Orthorhombic Y2OSe2 from first principles

Y2OSe2 was built from Gd2OSe2 (Pnma) by replacing Gd by Y.

Method
The geometry is from PBEsol (VASP, 520 eV cutoff) under symmetry constraints. Single-point runs followed with the hybrid HSE06 (VASP). Values from the machine-learned potential MACE-MPA-0+D3(BJ) follow a separate relaxation.

Computing times, on virtual CPUs of a shared server
Method | k-points | One run
PBEsol (VASP) | 1×5×3 | 69 s on 8 CPUs
HSE06 (VASP) | 1×3×2 | 12 min on 6 CPUs
MACE-MPA-0+D3(BJ) | n/a | under 1 s on 1 CPU
One run is the wall time to compute the 20-atom cell from scratch, at fixed geometry with those k-points, plus any analysis of its bands, orbitals and charges, which differs between methods.

Structure
The crystal is orthorhombic (Pnma). Its primitive cell in extended XYZ format, in Å:
20
Lattice="15.9061 0 0 0 3.8699 0 0 0 6.9242" pbc="T T T"
O 8.431 0.967 0.888
O 7.475 2.902 6.037
O 15.429 2.902 4.35
O 0.478 0.967 2.575
Se 2.881 2.902 3.831
Se 9.519 2.902 3.405
Se 13.025 0.967 3.093
Se 1.566 2.902 0.057
Se 5.072 0.967 0.369
Se 14.34 0.967 6.868
Se 10.834 2.902 6.556
Se 6.387 0.967 3.519
Y 0.613 0.967 4.826
Y 13.367 2.902 5.129
Y 10.492 0.967 1.667
Y 2.539 0.967 1.795
Y 8.566 0.967 5.56
Y 5.414 2.902 5.257
Y 15.293 2.902 2.098
Y 7.34 2.902 1.364

Stability
At 0 K, MACE-MPA-0+D3(BJ) finds no imaginary vibration in a supercell of 80 atoms.

Properties
Property | Method and value
Band gap (eV) | PBEsol gives 1.58, HSE06 gives 2.60
Formation energy (eV/atom) | PBEsol gives −2.551, MACE-MPA-0+D3(BJ) gives −2.604
Volume per atom (Å³) | PBEsol gives 21.31, MACE-MPA-0+D3(BJ) gives 21.44
Bulk modulus (GPa) | MACE-MPA-0+D3(BJ) gives 67

In PBEsol the gap is direct; the valence edge is mainly Se p; the conduction edge is mainly Y d.